Relaxed structures: CaCl2

In CaCl2, one Ca atom in 8 was replaced by Na, Sc or Bi. All runs used one cell of 24 atoms, in which the atoms and the lattice relaxed.

CaCl2 (Pbcn), relaxed in r2SCAN:
{"group": "Pbcn", "cell": {"a": 6.289, "b": 7.654, "c": 6.924}, "sites": [["Ca", "4c", 0, 0.1526, 0.25], ["Cl", "8d", 0.2375, 0.1087, 0.5784]]}

CaCl2 (Pbcn), relaxed in PBEsol:
{"group": "Pbcn", "cell": {"a": 6.252, "b": 7.56, "c": 6.857}, "sites": [["Ca", "4c", 0, 0.1544, 0.25], ["Cl", "8d", 0.2372, 0.1068, 0.5776]]}

CaCl2 (Pbcn), relaxed in r2SCAN+D3(BJ)-ATM:
{"group": "Pbcn", "cell": {"a": 6.24, "b": 7.623, "c": 6.893}, "sites": [["Ca", "4c", 0, 0.1524, 0.25], ["Cl", "8d", 0.2398, 0.1076, 0.5776]]}

CaCl2 (Pbcn), relaxed in HSE06:
{"group": "Pbcn", "cell": {"a": 6.329, "b": 7.682, "c": 6.961}, "sites": [["Ca", "4c", 0, 0.1529, 0.25], ["Cl", "8d", 0.2345, 0.1101, 0.5792]]}

CaCl2 (Pbcn), relaxed in r2SCANh:
{"group": "Pbcn", "cell": {"a": 6.286, "b": 7.652, "c": 6.924}, "sites": [["Ca", "4c", 0, 0.1526, 0.25], ["Cl", "8d", 0.2371, 0.1089, 0.5785]]}

Na substituting for Ca in CaCl2 (Pbcn), 1 in 8, spin-polarized, relaxed in r2SCAN:
24
Lattice="-6.1629 0 -6.9673 6.145 0 -6.953 6.154 -7.7722 0.0072" pbc="T T T"
Ca 3.061 -5.073 -12.177
Ca -0.008 -1.145 -12.142
Cl 4.678 -6.91 -11.038
Cl 4.539 -3.03 -11.001
Cl 1.621 -4.765 -9.856
Cl 1.483 -0.896 -9.865
Na 6.143 -6.571 -8.693
Ca 3.093 -2.736 -8.678
Cl -1.643 -4.765 -7.545
Cl 4.56 -4.69 -7.46
Cl -1.505 -0.896 -7.535
Cl 4.681 -0.849 -7.488
Cl 1.503 -6.932 -6.419
Cl 1.563 -3.038 -6.422
Cl 7.747 -3.03 -6.385
Cl 7.608 -6.91 -6.348
Ca -0.015 -1.145 -5.258
Ca 3.07 -5.015 -5.217
Cl 4.637 -6.932 -4.014
Cl 4.578 -3.038 -4.011
Cl 1.58 -4.69 -2.973
Cl 1.459 -0.849 -2.945
Ca 3.047 -2.736 -1.755
Ca 6.152 -6.621 -1.733

Na substituting for Ca in CaCl2 (Pbcn), 1 in 8, spin-polarized, relaxed in PBEsol:
24
Lattice="-6.0832 0 -6.9104 6.0898 0 -6.9178 6.0865 -7.7068 -0.0037" pbc="T T T"
Ca 3.049 -5.051 -12.102
Ca 0.022 -1.149 -12.072
Cl 4.643 -6.882 -10.983
Cl 4.511 -3.03 -10.925
Cl 1.625 -4.72 -9.8
Cl 1.508 -0.873 -9.835
Na 6.091 -6.509 -8.646
Ca 3.068 -2.7 -8.628
Cl -1.616 -4.72 -7.486
Cl -1.499 -0.873 -7.45
Cl 4.646 -0.828 -7.451
Cl 4.525 -4.616 -7.399
Cl 1.498 -6.88 -6.383
Cl 1.546 -3.021 -6.396
Cl 7.67 -3.03 -6.368
Cl 7.539 -6.882 -6.31
Ca 3.046 -4.969 -5.187
Ca -0.013 -1.149 -5.213
Cl 4.593 -6.88 -3.992
Cl 4.546 -3.021 -3.979
Cl 1.566 -4.616 -2.976
Cl 1.445 -0.828 -2.923
Ca 6.087 -6.553 -1.732
Ca 3.024 -2.7 -1.747

Na substituting for Ca in CaCl2 (Pbcn), 1 in 8, spin-polarized, relaxed in r2SCAN+D3(BJ)-ATM:
24
Lattice="-6.1003 0 -6.9318 6.0897 0 -6.9239 6.095 -7.7476 0.004" pbc="T T T"
Ca 3.038 -5.054 -12.122
Ca 0.003 -1.136 -12.082
Cl 4.635 -6.89 -10.98
Cl 4.512 -3.024 -10.948
Cl 1.593 -4.742 -9.818
Cl 1.489 -0.878 -9.816
Na 6.088 -6.554 -8.656
Ca 3.07 -2.733 -8.637
Cl -1.606 -4.742 -7.501
Cl -1.502 -0.878 -7.504
Cl 4.63 -0.844 -7.451
Cl 4.531 -4.68 -7.427
Cl 1.51 -6.921 -6.395
Cl 1.538 -3.035 -6.396
Cl 7.664 -3.024 -6.364
Cl 7.542 -6.89 -6.332
Ca 3.044 -4.994 -5.194
Ca -0.017 -1.136 -5.238
Cl 4.577 -6.921 -3.992
Cl 4.549 -3.035 -3.992
Cl 1.556 -4.68 -2.961
Cl 1.457 -0.844 -2.937
Ca 3.018 -2.733 -1.751
Ca 6.094 -6.605 -1.728

Na substituting for Ca in CaCl2 (Pbcn), 1 in 8, spin-polarized, relaxed in r2SCANh (doubtful: this method may have relaxed the cell to another structure than the given one):
24
Lattice="-6.2426 0 -7.0039 6.1001 0 -6.8795 6.1713 -7.8164 0.0622" pbc="T T T"
Ca -0.238 -1.116 -12.175
Ca 2.961 -5.085 -12.117
Cl 4.62 -6.88 -10.971
Cl 4.367 -2.919 -10.974
Cl 1.525 -4.778 -9.801
Cl 0.956 -1.093 -9.492
Na 6.082 -6.394 -8.615
Ca 3.056 -2.836 -8.58
Cl -1.135 -1.093 -7.862
Cl -1.703 -4.778 -7.554
Cl 4.578 -0.848 -7.468
Cl 4.507 -4.703 -7.37
Cl 1.476 -7.029 -6.406
Cl 7.544 -6.88 -6.259
Cl 1.53 -3.079 -6.336
Cl 7.797 -2.919 -6.256
Ca 3.032 -5.101 -5.175
Ca 0.06 -1.116 -5.179
Cl 4.535 -3.079 -4.015
Cl 4.589 -7.029 -3.944
Cl 1.558 -4.703 -2.98
Cl 1.486 -0.848 -2.883
Ca 3.009 -2.836 -1.77
Ca 6.154 -6.657 -1.673

Sc substituting for Ca in CaCl2 (Pbcn), 1 in 8, spin-polarized, relaxed in r2SCAN:
24
Lattice="-6.2761 0 -6.9232 6.2084 0 -6.8609 6.2423 -7.6156 0.0312" pbc="T T T"
Ca 3.062 -4.96 -12.045
Ca -0.067 -1.123 -11.98
Cl 4.562 -2.945 -10.898
Cl 4.753 -6.702 -10.784
Cl 1.577 -4.614 -9.78
Cl 1.438 -0.793 -9.708
Sc 6.2 -6.523 -8.584
Ca 3.137 -2.671 -8.599
Cl 4.614 -4.738 -7.455
Cl -1.522 -0.793 -7.522
Cl -1.661 -4.614 -7.45
Cl 4.719 -0.834 -7.35
Cl 1.466 -6.804 -6.355
Cl 7.647 -6.702 -6.384
Cl 1.632 -2.993 -6.346
Cl 7.838 -2.945 -6.27
Ca 3.096 -4.994 -5.153
Ca -0.018 -1.123 -5.25
Cl 4.726 -6.804 -3.952
Cl 4.559 -2.993 -3.961
Cl 1.472 -0.834 -2.957
Cl 1.578 -4.738 -2.852
Ca 6.234 -6.475 -1.692
Ca 3.055 -2.671 -1.708

Sc substituting for Ca in CaCl2 (Pbcn), 1 in 8, spin-polarized, relaxed in PBEsol:
24
Lattice="-6.2424 0 -6.8622 6.1408 0 -6.7693 6.1916 -7.5311 0.0464" pbc="T T T"
Ca 3.007 -4.907 -11.904
Ca -0.098 -1.108 -11.816
Cl 4.507 -2.918 -10.778
Cl 4.705 -6.605 -10.633
Cl 1.544 -4.544 -9.661
Cl 1.411 -0.778 -9.578
Sc 6.128 -6.469 -8.473
Ca 3.119 -2.638 -8.493
Cl -1.538 -0.778 -7.462
Cl 4.578 -4.694 -7.364
Cl -1.671 -4.544 -7.378
Cl 4.662 -0.81 -7.228
Cl 1.443 -6.748 -6.29
Cl 7.551 -6.605 -6.313
Cl 1.614 -2.977 -6.276
Cl 7.75 -2.918 -6.168
Ca -0.029 -1.108 -5.224
Ca 3.058 -4.958 -5.089
Cl 4.672 -6.748 -3.887
Cl 4.501 -2.977 -3.901
Cl 1.453 -0.81 -2.95
Cl 1.538 -4.694 -2.813
Ca 6.179 -6.399 -1.658
Ca 2.997 -2.638 -1.684

Sc substituting for Ca in CaCl2 (Pbcn), 1 in 8, spin-polarized, relaxed in r2SCAN+D3(BJ)-ATM:
24
Lattice="-6.2294 0 -6.8939 6.1601 0 -6.8299 6.1948 -7.5849 0.032" pbc="T T T"
Ca 3.037 -4.939 -11.992
Ca -0.068 -1.117 -11.927
Cl 4.543 -2.944 -10.844
Cl 4.702 -6.682 -10.731
Cl 1.548 -4.584 -9.743
Cl 1.439 -0.783 -9.67
Ca 3.114 -2.661 -8.561
Sc 6.151 -6.499 -8.545
Cl -1.526 -0.783 -7.485
Cl 4.591 -4.711 -7.417
Cl -1.634 -4.584 -7.412
Cl 4.666 -0.82 -7.309
Cl 7.601 -6.682 -6.36
Cl 1.47 -6.788 -6.334
Cl 1.605 -2.99 -6.323
Cl 7.76 -2.944 -6.247
Ca -0.019 -1.117 -5.228
Ca 3.071 -4.972 -5.13
Cl 4.673 -6.788 -3.927
Cl 4.538 -2.99 -3.938
Cl 1.477 -0.82 -2.952
Cl 1.552 -4.711 -2.844
Ca 6.186 -6.449 -1.683
Ca 3.029 -2.661 -1.7

Bi substituting for Ca in CaCl2 (Pbcn), 1 in 8, spin-polarized, relaxed in r2SCAN:
24
Lattice="-6.329 0 -7.2038 6.2036 0 -7.092 6.2663 -7.6349 0.0559" pbc="T T T"
Ca -0.167 -1.183 -12.649
Ca 3.015 -4.924 -12.483
Cl 4.59 -6.875 -11.635
Cl 4.473 -2.967 -11.18
Cl 1.288 -0.84 -10.237
Cl 1.572 -4.642 -10.109
Bi 6.179 -6.43 -8.881
Ca 2.98 -2.637 -8.893
Cl -1.746 -4.642 -7.766
Cl 4.706 -0.875 -7.763
Cl 4.6 -4.551 -7.58
Cl -1.462 -0.84 -7.638
Cl 1.458 -6.808 -6.648
Cl 1.579 -3.013 -6.556
Cl 7.885 -2.967 -6.582
Cl 7.769 -6.875 -6.128
Ca 3.077 -5.014 -5.335
Ca -0.007 -1.183 -5.225
Cl 4.576 -3.013 -4.114
Cl 4.697 -6.808 -4.023
Cl 1.555 -4.551 -3.091
Cl 1.449 -0.875 -2.908
Ca 3.175 -2.637 -1.778
Ca 6.242 -6.47 -1.733

Bi substituting for Ca in CaCl2 (Pbcn), 1 in 8, spin-polarized, relaxed in PBEsol:
24
Lattice="-6.2875 0 -7.1243 6.1656 0 -7.0161 6.2266 -7.5438 0.0541" pbc="T T T"
Ca -0.169 -1.183 -12.514
Ca 2.998 -4.876 -12.348
Cl 4.555 -6.812 -11.483
Cl 4.443 -2.94 -11.052
Cl 1.279 -0.818 -10.133
Cl 1.558 -4.569 -10.011
Bi 6.142 -6.342 -8.786
Ca 2.961 -2.592 -8.796
Cl -1.728 -4.569 -7.669
Cl 4.679 -0.85 -7.676
Cl 4.57 -4.478 -7.494
Cl -1.449 -0.818 -7.547
Cl 1.442 -6.74 -6.578
Cl 1.571 -2.997 -6.49
Cl 7.84 -2.94 -6.52
Cl 7.729 -6.812 -6.089
Ca 3.059 -4.972 -5.278
Ca -0.001 -1.183 -5.167
Cl 4.547 -2.997 -4.066
Cl 4.676 -6.74 -3.977
Cl 1.548 -4.478 -3.061
Cl 1.439 -0.85 -2.88
Ca 3.157 -2.592 -1.76
Ca 6.203 -6.378 -1.716

Bi substituting for Ca in CaCl2 (Pbcn), 1 in 8, spin-polarized, relaxed in r2SCAN+D3(BJ)-ATM:
24
Lattice="-6.272 0 -7.1668 6.1565 0 -7.0632 6.2142 -7.6033 0.0518" pbc="T T T"
Ca -0.154 -1.182 -12.592
Ca 2.997 -4.904 -12.428
Cl 4.552 -6.856 -11.571
Cl 4.454 -2.967 -11.121
Cl 1.294 -0.831 -10.197
Cl 1.551 -4.619 -10.072
Ca 2.953 -2.624 -8.853
Bi 6.133 -6.39 -8.844
Cl -1.712 -4.619 -7.72
Cl 4.655 -0.86 -7.724
Cl -1.455 -0.831 -7.595
Cl 4.581 -4.512 -7.538
Cl 1.464 -6.79 -6.623
Cl 7.813 -2.967 -6.568
Cl 1.552 -3.012 -6.532
Cl 7.715 -6.856 -6.117
Ca 3.055 -4.994 -5.313
Ca -0.007 -1.182 -5.2
Cl 4.559 -3.012 -4.093
Cl 4.647 -6.79 -4.003
Cl 1.529 -4.512 -3.088
Cl 1.456 -0.86 -2.901
Ca 3.158 -2.624 -1.772
Ca 6.191 -6.446 -1.729

Bi substituting for Ca in CaCl2 (Pbcn), 1 in 8, spin-polarized, relaxed in HSE06:
24
Lattice="-6.3926 0 -7.2489 6.2393 0 -7.113 6.316 -7.6579 0.068" pbc="T T T"
Ca -0.2 -1.177 -12.705
Ca 3.015 -4.94 -12.535
Cl 4.609 -6.881 -11.682
Cl 4.47 -2.956 -11.241
Cl 1.263 -0.846 -10.267
Cl 1.581 -4.653 -10.143
Bi 6.211 -6.479 -8.911
Ca 3.002 -2.648 -8.927
Cl -1.79 -4.653 -7.815
Cl 4.749 -0.889 -7.793
Cl -1.472 -0.846 -7.69
Cl 4.595 -4.603 -7.629
Cl 1.437 -6.816 -6.673
Cl 1.603 -3.011 -6.576
Cl 7.953 -2.956 -6.58
Cl 7.814 -6.881 -6.14
Ca 3.092 -5.032 -5.354
Ca -0.009 -1.177 -5.252
Cl 4.581 -3.011 -4.132
Cl 4.746 -6.816 -4.036
Cl 1.588 -4.603 -3.079
Cl 1.435 -0.889 -2.916
Ca 3.181 -2.648 -1.782
Ca 6.288 -6.483 -1.73

Bi substituting for Ca in CaCl2 (Pbcn), 1 in 8, spin-polarized, relaxed in r2SCANh:
24
Lattice="-6.329 0 -7.2041 6.2007 0 -7.0897 6.2648 -7.63 0.0572" pbc="T T T"
Ca -0.169 -1.182 -12.647
Ca 3.011 -4.921 -12.481
Cl 4.587 -6.869 -11.633
Cl 4.468 -2.964 -11.178
Cl 1.282 -0.838 -10.232
Cl 1.57 -4.638 -10.107
Bi 6.176 -6.427 -8.879
Ca 2.978 -2.634 -8.89
Cl -1.748 -4.638 -7.765
Cl 4.705 -0.876 -7.76
Cl 4.594 -4.552 -7.581
Cl -1.46 -0.838 -7.64
Cl 1.456 -6.804 -6.648
Cl 1.578 -3.012 -6.554
Cl 7.884 -2.964 -6.579
Cl 7.764 -6.869 -6.124
Ca 3.076 -5.013 -5.334
Ca -0.009 -1.182 -5.225
Cl 4.573 -3.012 -4.114
Cl 4.695 -6.804 -4.02
Cl 1.557 -4.552 -3.086
Cl 1.446 -0.876 -2.908
Ca 3.173 -2.634 -1.778
Ca 6.24 -6.465 -1.732
